Relaxed structures: PbTiO3

In PbTiO3, every Ti atom was replaced by Si, Zr or Hf. Each began in the structure of PbTiO3, and the atoms and the lattice relaxed within its symmetry.

PbSiO3 (Amm2), relaxed in r2SCAN (VASP):
{"group": "Amm2", "cell": {"a": 3.08, "b": 6.168, "c": 6.708}, "sites": [["O", "2a", 0, 0, 0.5677], ["O", "4e", 0.5, 0.2214, 0.3205], ["Pb", "2a", 0, 0, 0.9497], ["Si", "2b", 0.5, 0, 0.4486]]}

PbSiO3 (Amm2), relaxed in PBEsol (Quantum ESPRESSO):
{"group": "Amm2", "cell": {"a": 3.085, "b": 6.12, "c": 6.643}, "sites": [["O", "2a", 0, 0, 0.5692], ["O", "4e", 0.5, 0.2236, 0.3181], ["Pb", "2a", 0, 0, 0.9525], ["Si", "2b", 0.5, 0, 0.4491]]}

PbHfO3 (Amm2), held on the lattice of PbTiO3, relaxed in r2SCAN (VASP):
{"group": "Amm2", "cell": {"a": 3.908, "b": 5.621, "c": 5.725}, "sites": [["Hf", "2b", 0.5, 0, 0.5051], ["O", "2a", 0, 0, 0.5573], ["O", "4e", 0.5, 0.2348, 0.7845], ["Pb", "2a", 0, 0, 0.9757]]}

PbHfO3 (Amm2), held on the lattice of PbTiO3, relaxed in PBEsol (Quantum ESPRESSO):
{"group": "Amm2", "cell": {"a": 3.888, "b": 5.586, "c": 5.686}, "sites": [["Hf", "2b", 0.5, 0, 0.5015], ["O", "2a", 0, 0, 0.5605], ["O", "4e", 0.5, 0.2315, 0.7843], ["Pb", "2a", 0, 0, 0.9762]]}
